Relaxed structures: PbMgSe2

The Mg and Pb atoms of PbMgSe2 were arranged in different patterns on the sites that they share. All patterns used one cell of 16 atoms with 8 of these sites, and the atoms and the lattice relaxed.

PbMgSe2 (P4/mmm), P-1 order with 67% unlike pairs, unstable to distortion according to a learned potential, relaxed in r2SCAN (VASP):
{"group": "P4/mmm", "cell": {"a": 4.172, "c": 5.887}, "sites": [["Mg", "1b", 0, 0, 0.5], ["Pb", "1c", 0.5, 0.5, 0], ["Se", "1a", 0, 0, 0], ["Se", "1d", 0.5, 0.5, 0.5]]}

PbMgSe2 (P4/mmm), P-1 order with 67% unlike pairs, unstable to distortion according to a learned potential, relaxed in PBEsol (VASP):
{"group": "P4/mmm", "cell": {"a": 4.138, "c": 5.836}, "sites": [["Mg", "1c", 0.5, 0.5, 0], ["Pb", "1b", 0, 0, 0.5], ["Se", "1a", 0, 0, 0], ["Se", "1d", 0.5, 0.5, 0.5]]}

PbMgSe2 (Cm), relaxed in r2SCAN (VASP):
{"group": "Cm", "cell": {"a": 14.324, "b": 8.28, "c": 7.145, "beta": 109.35}, "sites": [["Mg", "2a", 0.1241, 0, 0.2565], ["Mg", "2a", 0.3762, 0.5, 0.7475], ["Mg", "4b", 0.1249, 0.2461, 0.7504], ["Pb", "2a", 0.1237, 0.5, 0.2406], ["Pb", "2a", 0.3761, 0, 0.7624], ["Pb", "4b", 0.3748, 0.252, 0.2477], ["Se", "2a", 0.0121, 0, 0.519], ["Se", "2a", 0.013, 0.5, 0.5274], ["Se", "2a", 0.2312, 0, 0.999], ["Se", "2a", 0.2464, 0.5, 0.956], ["Se", "4b", 0.0054, 0.2198, 0.987], ["Se", "4b", 0.2435, 0.2486, 0.5108]]}

PbMgSe2 (Cm), relaxed in PBEsol (VASP):
{"group": "Cm", "cell": {"a": 14.2, "b": 8.207, "c": 7.096, "beta": 109.38}, "sites": [["Mg", "2a", 0.1254, 0, 0.2615], ["Mg", "2a", 0.3746, 0.5, 0.7408], ["Mg", "4b", 0.1251, 0.2471, 0.7509], ["Pb", "2a", 0.123, 0.5, 0.2367], ["Pb", "2a", 0.3767, 0, 0.7646], ["Pb", "4b", 0.375, 0.2515, 0.248], ["Se", "2a", 0.0118, 0, 0.5202], ["Se", "2a", 0.0124, 0.5, 0.5255], ["Se", "2a", 0.2316, 0, 0.9994], ["Se", "2a", 0.2462, 0.5, 0.9562], ["Se", "4b", 0.0053, 0.2192, 0.9879], ["Se", "4b", 0.2438, 0.2491, 0.5107]]}

PbMgSe2 (R-3m), P-1 order with 50% unlike pairs, relaxed in r2SCAN (VASP):
{"group": "R-3m", "cell": {"a": 4.097, "c": 20.557}, "sites": [["Mg", "3a", 0, 0, 0], ["Pb", "3b", 0, 0, 0.5], ["Se", "6c", 0, 0, 0.2617]]}

PbMgSe2 (R-3m), P-1 order with 50% unlike pairs, relaxed in PBEsol (VASP):
{"group": "R-3m", "cell": {"a": 4.074, "c": 20.321}, "sites": [["Mg", "3a", 0, 0, 0], ["Pb", "3b", 0, 0, 0.5], ["Se", "6c", 0, 0, 0.2613]]}
